Relaxed structures: Cd3Zn3S2Te4

One point defect at a time was put into Cd3Zn3S2Te4: Te-on-S antisite (next to 4 Cd); S interstitial. The perfect cell has 36 atoms. Its lattice was held, and the atoms relaxed.

A neutral Te-on-S antisite (next to 4 Cd) in Cd3Zn3S2Te4 (P3m1), 36-atom cell, relaxed in PBEsol (VASP):
{"group": "P31m", "cell": {"a": 7.39, "c": 21.223}, "sites": [["Cd", "1a", 0, 0, 0.8339], ["Cd", "2b", "1/3", "2/3", 0.8192], ["Cd", "3c", 0, 0.6436, 0.6611], ["Cd", "3c", 0, 0.6629, 0.0096], ["S", "2b", "1/3", "2/3", 0.7015], ["S", "3c", 0, 0.6685, 0.2135], ["Te", "1a", 0, 0, 0.0631], ["Te", "1a", 0, 0, 0.3674], ["Te", "1a", 0, 0, 0.7039], ["Te", "2b", "1/3", "2/3", 0.0664], ["Te", "2b", "1/3", "2/3", 0.3641], ["Te", "3c", 0, 0.6564, 0.8798], ["Te", "3c", 0, 0.6629, 0.5298], ["Zn", "1a", 0, 0, 0.1866], ["Zn", "1a", 0, 0, 0.4913], ["Zn", "2b", "1/3", "2/3", 0.1893], ["Zn", "2b", "1/3", "2/3", 0.4869], ["Zn", "3c", 0, 0.6692, 0.3225]]}

A neutral S interstitial in Cd3Zn3S2Te4 (P3m1), 36-atom cell, relaxed in PBEsol (VASP):
37
Lattice="6.3998 -3.6949 0 -6.3998 -3.6949 0 0 0 -21.2228" pbc="T T T"
Cd 2.062 -6.125 -21.189
Te 4.135 -2.994 -18.86
Te -0.042 -2.667 -18.641
Te -4.409 -2.647 -18.447
Cd -2.217 -4.172 -17.917
Cd 2.03 -3.839 -17.262
Cd -0.175 -0.25 -17.331
S -1.544 -4.287 -15.473
S -2.222 -2.361 -15.052
S 0.017 -7.15 -14.876
S 1.973 -3.41 -14.804
Cd 1.905 -5.81 -13.974
Cd 4.179 -2.519 -14.007
Cd 0.034 -2.063 -13.874
Te -2.211 -6.096 -11.234
Te 2.034 -6.083 -11.206
Te -0.064 -2.391 -11.149
Zn -2.227 -3.631 -10.357
Zn -0.089 -7.308 -10.291
Zn 2.078 -3.634 -10.296
Te -0.079 -7.33 -7.689
Te -2.202 -3.652 -7.742
Te 2.072 -3.636 -7.691
Zn -2.203 -6.091 -6.766
Zn 2.079 -6.115 -6.82
Zn -0.082 -2.417 -6.806
S -2.199 -6.111 -4.457
S 2.08 -6.131 -4.514
S -0.077 -2.432 -4.495
Zn -0.04 -7.361 -3.969
Zn 2.049 -3.677 -3.972
Zn -2.212 -3.649 -3.901
Te 2.046 -3.756 -1.374
Te -6.362 -3.673 -1.367
Te -2.207 -3.603 -1.28
Cd 4.218 -2.466 -0.371
Cd 0.004 -2.417 -0.152
